Computed properties of W2CrMn3 (R-3m)

W2CrMn3 was modelled from Mo2CrMn3 (R-3m) by replacing Mo by W.

The geometry is from PBEsol (VASP, 500 eV cutoff) under symmetry constraints. Single-point runs followed with TM (VASP) and LDA (GPAW). Values from the machine-learned potential PET-OMat-S follow a separate relaxation.

Computing times, on virtual CPUs of a shared AMD EPYC server
Method | k-points | One run
PBEsol (VASP) | 9×9×9 | not given
LDA (GPAW) | 9×9×9 | 5.8 min on 2 CPUs
TM (VASP) | 9×9×9 | not given
r2SCAN (our DFT code) | 9×9×9 | not given
PET-OMat-S | n/a | under 1 s on 1 CPU
PBEsol+DMFT (w2dynamics) | 12×12×12 | not given
One run is the wall time to compute the 6-atom cell from scratch, at fixed geometry with those k-points, plus any analysis of its bands, orbitals and charges, which differs between methods. DMFT's k-points and times are for primitive cells, which can have fewer atoms, and one run covers its bands and all the iterations of its loop.

The formation energy's elemental references include antiferromagnetic fcc Mn. TM is Tao and Mo's meta-GGA, which comes from an expansion of the density matrix. The density of states is a broadened average over interpolated bands, and can be 20% or more from the value at the Fermi level itself. The spins were started parallel, and another order may lie lower.

Property | Method and value
Formation energy (eV/atom) | PBEsol gives −0.080, PET-OMat-S gives −0.076
Spin moment per atom (μB) | PBEsol gives 0.08, TM gives 0.21, LDA gives 0.00
Volume per atom (Å³) | PBEsol gives 12.19, PET-OMat-S gives 12.60
Bulk modulus (GPa) | PET-OMat-S gives 247
Density of states at E_F (states/eV per atom) | PBEsol gives 1.40, TM gives 1.19, LDA gives 1.42

It has no band gap in PBEsol, and the states at the Fermi level are mainly Mn d and W d. The hybrid HSE06 in our DFT code has no result, as its electronic state failed the program's own checks. The hybrid HSE12s in our DFT code has no result, as its electronic state failed the program's own checks. Dynamical mean-field theory (PBEsol+DMFT in w2dynamics; U = 4.5 eV and J = 0.7 eV on Cr d; U = 6 eV and J = 0.76 eV on Mn d) describes the paramagnet at 600 K. Such results depend on U and J. The paramagnet is a Fermi liquid. It has a mass enhancement of 1.4 and no large unscreened d moment.

At 0 K, r2SCAN in our DFT code finds no imaginary vibration at the zone centre.

Trigonal, R-3m (No. 166, hexagonal axes), with a = 4.721 Å, c = 11.370 Å
Cr 3a (0, 0, 0)
Mn 9d (0, 1/2, 1/2)
W 6c (0, 0, 0.3740)